Relaxed structures: Pd9Ni2Au

One point defect at a time was put into Pd9Ni2Au: Au vacancy; Pd-on-Au antisite. The perfect cell has 48 atoms. Its lattice was held, and the atoms relaxed.

Pd9Ni2Au (P4/mmm), spin-polarized, relaxed in r2SCAN:
{"group": "P4/mmm", "cell": {"a": 3.885, "c": 11.564}, "sites": [["Au", "1a", 0, 0, 0], ["Ni", "2g", 0, 0, 0.3364], ["Pd", "1c", 0.5, 0.5, 0], ["Pd", "2e", 0, 0.5, 0.5], ["Pd", "2h", 0.5, 0.5, 0.3389], ["Pd", "4i", 0, 0.5, 0.1774]]}

A neutral Au vacancy in Pd9Ni2Au (P4/mmm), 48-atom cell, spin-polarized, relaxed in r2SCAN:
{"group": "I4/mmm", "cell": {"a": 7.77, "c": 23.128}, "sites": [["Au", "2b", 0, 0, 0.5], ["Au", "4c", 0, 0.5, 0], ["Ni", "4e", 0, 0, 0.1679], ["Ni", "4e", 0, 0, 0.333], ["Ni", "8g", 0, 0.5, 0.1677], ["Pd", "8h", 0.2421, 0.2421, 0], ["Pd", "16m", 0.2493, 0.2493, 0.1687], ["Pd", "16n", 0, 0.2462, 0.0872], ["Pd", "16n", 0, 0.2499, 0.2502], ["Pd", "16n", 0, 0.2509, 0.4125]]}

A neutral Au vacancy in Pd9Ni2Au (P4/mmm), 48-atom cell, spin-polarized, relaxed in PBEsol:
{"group": "I4/mmm", "cell": {"a": 7.692, "c": 22.956}, "sites": [["Au", "2b", 0, 0, 0.5], ["Au", "4c", 0, 0.5, 0], ["Ni", "4e", 0, 0, 0.1688], ["Ni", "4e", 0, 0, 0.3315], ["Ni", "8g", 0, 0.5, 0.1688], ["Pd", "8h", 0.2421, 0.2421, 0], ["Pd", "16m", 0.2493, 0.2493, 0.1685], ["Pd", "16n", 0, 0.2457, 0.0868], ["Pd", "16n", 0, 0.25, 0.2502], ["Pd", "16n", 0, 0.2513, 0.4127]]}

A neutral Pd-on-Au antisite in Pd9Ni2Au (P4/mmm), 48-atom cell, spin-polarized, relaxed in r2SCAN:
{"group": "I4/mmm", "cell": {"a": 7.77, "c": 23.128}, "sites": [["Au", "2b", 0, 0, 0.5], ["Au", "4c", 0, 0.5, 0], ["Ni", "4e", 0, 0, 0.1684], ["Ni", "4e", 0, 0, 0.3319], ["Ni", "8g", 0, 0.5, 0.168], ["Pd", "2a", 0, 0, 0], ["Pd", "8h", 0.2487, 0.2487, 0], ["Pd", "16m", 0.2454, 0.2454, 0.1691], ["Pd", "16n", 0, 0.2491, 0.0873], ["Pd", "16n", 0, 0.2499, 0.4108], ["Pd", "16n", 0, 0.2502, 0.2517]]}

A neutral Pd-on-Au antisite in Pd9Ni2Au (P4/mmm), 48-atom cell, spin-polarized, relaxed in PBEsol:
{"group": "I4/mmm", "cell": {"a": 7.692, "c": 22.956}, "sites": [["Au", "2b", 0, 0, 0.5], ["Au", "4c", 0, 0.5, 0], ["Ni", "4e", 0, 0, 0.1693], ["Ni", "4e", 0, 0, 0.3309], ["Ni", "8g", 0, 0.5, 0.169], ["Pd", "2a", 0, 0, 0], ["Pd", "8h", 0.248, 0.248, 0], ["Pd", "16m", 0.2493, 0.2493, 0.1691], ["Pd", "16n", 0, 0.2486, 0.0878], ["Pd", "16n", 0, 0.2501, 0.2503], ["Pd", "16n", 0, 0.2502, 0.4117]]}
